Relaxed structures: WSi2

The outermost plane of Si on both faces of a (001) film of WSi2 was replaced by Ge or As. The film has 6 atoms in its cell. They relaxed, at the in-plane lattice that an earlier step gave it.

A (001) film of WSi2, about 8 Å thick, relaxed in PBE (VASP):
6
Lattice="3.2312 0 0 0 3.2312 0 0 0 19.5403" pbc="T T F"
Si 0 0 6.57
W 1.616 1.616 7.843
Si 0 0 9.132
Si 1.616 1.616 10.408
W 0 0 11.698
Si 1.616 1.616 12.971

A (001) film of WSi2, about 8 Å thick, with Ge for the outermost Si, relaxed in PBE (VASP):
6
Lattice="3.2312 0 0 0 3.2312 0 0 0 19.4122" pbc="T T F"
Ge 0 0 6.287
W 1.616 1.616 7.802
Si 0 0 9.028
Si 1.616 1.616 10.384
W 0 0 11.611
Ge 1.616 1.616 13.126

A (001) film of WSi2, about 8 Å thick, with As for the outermost Si, relaxed in PBE (VASP):
6
Lattice="3.2312 0 0 0 3.2312 0 0 0 19.4122" pbc="T T F"
As 0 0 6.248
W 1.616 1.616 7.775
Si 0 0 9.047
Si 1.616 1.616 10.366
W 0 0 11.637
As 1.616 1.616 13.164
